Relaxed structures: Ba2CrNbO6

In Ba2CrNbO6, one Cr atom in 4 was replaced by Sc, Co or Zn. All runs used one cell of 40 atoms, in which the atoms and the lattice relaxed.

Sc substituting for Cr in Ba2CrNbO6 (Fm-3m), 1 in 4, spin-polarized, not the ground state, relaxed in r2SCAN:
{"group": "Pm-3m", "cell": {"a": 8.102}, "sites": [["Ba", "8g", 0.2515, 0.2515, 0.2515], ["Cr", "3c", 0, 0.5, 0.5], ["Nb", "1b", 0.5, 0.5, 0.5], ["Nb", "3d", 0, 0, 0.5], ["O", "6e", 0, 0, 0.257], ["O", "6f", 0.252, 0.5, 0.5], ["O", "12h", 0, 0.2491, 0.5], ["Sc", "1a", 0, 0, 0]]}

Sc substituting for Cr in Ba2CrNbO6 (Fm-3m), 1 in 4, spin-polarized, not the ground state, relaxed in PBEsol:
{"group": "Pm-3m", "cell": {"a": 8.038}, "sites": [["Ba", "8g", 0.2515, 0.2515, 0.2515], ["Cr", "3c", 0, 0.5, 0.5], ["Nb", "1b", 0.5, 0.5, 0.5], ["Nb", "3d", 0, 0, 0.5], ["O", "6e", 0, 0, 0.2563], ["O", "6f", 0.2506, 0.5, 0.5], ["O", "12h", 0, 0.2505, 0.5], ["Sc", "1a", 0, 0, 0]]}

Sc substituting for Cr in Ba2CrNbO6 (Fm-3m), 1 in 4, spin-polarized, not the ground state, relaxed in r2SCAN+rVV10:
{"group": "Pm-3m", "cell": {"a": 8.076}, "sites": [["Ba", "8g", 0.2515, 0.2515, 0.2515], ["Cr", "3c", 0, 0.5, 0.5], ["Nb", "1b", 0.5, 0.5, 0.5], ["Nb", "3d", 0, 0, 0.5], ["O", "6e", 0, 0, 0.2567], ["O", "6f", 0.2517, 0.5, 0.5], ["O", "12h", 0, 0.2494, 0.5], ["Sc", "1a", 0, 0, 0]]}

Sc substituting for Cr in Ba2CrNbO6 (Fm-3m), 1 in 4, spin-polarized, not the ground state, relaxed in HSE06:
{"group": "Pm-3m", "cell": {"a": 8.077}, "sites": [["Ba", "8g", 0.2516, 0.2516, 0.2516], ["Cr", "3c", 0, 0.5, 0.5], ["Nb", "1b", 0.5, 0.5, 0.5], ["Nb", "3d", 0, 0, 0.5], ["O", "6e", 0, 0, 0.2576], ["O", "6f", 0.2529, 0.5, 0.5], ["O", "12h", 0, 0.2483, 0.5], ["Sc", "1a", 0, 0, 0]]}

Co substituting for Cr in Ba2CrNbO6 (Fm-3m), 1 in 4, spin-polarized, not the ground state, relaxed in r2SCAN:
{"group": "Pm-3m", "cell": {"a": 8.059}, "sites": [["Ba", "8g", 0.2494, 0.2494, 0.2494], ["Co", "1a", 0, 0, 0], ["Cr", "3c", 0, 0.5, 0.5], ["Nb", "1b", 0.5, 0.5, 0.5], ["Nb", "3d", 0, 0, 0.5], ["O", "6e", 0, 0, 0.2531], ["O", "6f", 0.2511, 0.5, 0.5], ["O", "12h", 0, 0.2493, 0.5]]}

Co substituting for Cr in Ba2CrNbO6 (Fm-3m), 1 in 4, spin-polarized, not the ground state, relaxed in PBEsol:
{"group": "Pm-3m", "cell": {"a": 7.991}, "sites": [["Ba", "8g", 0.2483, 0.2483, 0.2483], ["Co", "1a", 0, 0, 0], ["Cr", "3c", 0, 0.5, 0.5], ["Nb", "1b", 0.5, 0.5, 0.5], ["Nb", "3d", 0, 0, 0.5], ["O", "6e", 0, 0, 0.2542], ["O", "6f", 0.2492, 0.5, 0.5], ["O", "12h", 0, 0.2518, 0.5]]}

Co substituting for Cr in Ba2CrNbO6 (Fm-3m), 1 in 4, spin-polarized, not the ground state, relaxed in r2SCAN+rVV10:
{"group": "Pm-3m", "cell": {"a": 8.033}, "sites": [["Ba", "8g", 0.2494, 0.2494, 0.2494], ["Co", "1a", 0, 0, 0], ["Cr", "3c", 0, 0.5, 0.5], ["Nb", "1b", 0.5, 0.5, 0.5], ["Nb", "3d", 0, 0, 0.5], ["O", "6e", 0, 0, 0.2528], ["O", "6f", 0.2508, 0.5, 0.5], ["O", "12h", 0, 0.2496, 0.5]]}

Zn substituting for Cr in Ba2CrNbO6 (Fm-3m), 1 in 4, spin-polarized, not the ground state, relaxed in r2SCAN:
{"group": "Pm-3m", "cell": {"a": 8.069}, "sites": [["Ba", "8g", 0.2474, 0.2474, 0.2474], ["Cr", "3c", 0, 0.5, 0.5], ["Nb", "1b", 0.5, 0.5, 0.5], ["Nb", "3d", 0, 0, 0.5], ["O", "6e", 0, 0, 0.2597], ["O", "6f", 0.2504, 0.5, 0.5], ["O", "12h", 0, 0.2519, 0.5], ["Zn", "1a", 0, 0, 0]]}

Zn substituting for Cr in Ba2CrNbO6 (Fm-3m), 1 in 4, spin-polarized, not the ground state, relaxed in PBEsol:
{"group": "Pm-3m", "cell": {"a": 8.007}, "sites": [["Ba", "8g", 0.2473, 0.2473, 0.2473], ["Cr", "3c", 0, 0.5, 0.5], ["Nb", "1b", 0.5, 0.5, 0.5], ["Nb", "3d", 0, 0, 0.5], ["O", "6e", 0, 0, 0.2587], ["O", "6f", 0.249, 0.5, 0.5], ["O", "12h", 0, 0.253, 0.5], ["Zn", "1a", 0, 0, 0]]}

Zn substituting for Cr in Ba2CrNbO6 (Fm-3m), 1 in 4, spin-polarized, not the ground state, relaxed in r2SCAN+rVV10:
{"group": "Pm-3m", "cell": {"a": 8.042}, "sites": [["Ba", "8g", 0.2473, 0.2473, 0.2473], ["Cr", "3c", 0, 0.5, 0.5], ["Nb", "1b", 0.5, 0.5, 0.5], ["Nb", "3d", 0, 0, 0.5], ["O", "6e", 0, 0, 0.2592], ["O", "6f", 0.25, 0.5, 0.5], ["O", "12h", 0, 0.2522, 0.5], ["Zn", "1a", 0, 0, 0]]}

Zn substituting for Cr in Ba2CrNbO6 (Fm-3m), 1 in 4, spin-polarized, not the ground state, relaxed in HSE06:
{"group": "Pm-3m", "cell": {"a": 8.048}, "sites": [["Ba", "8g", 0.2477, 0.2477, 0.2477], ["Cr", "3c", 0, 0.5, 0.5], ["Nb", "1b", 0.5, 0.5, 0.5], ["Nb", "3d", 0, 0, 0.5], ["O", "6e", 0, 0, 0.2603], ["O", "6f", 0.2514, 0.5, 0.5], ["O", "12h", 0, 0.2507, 0.5], ["Zn", "1a", 0, 0, 0]]}
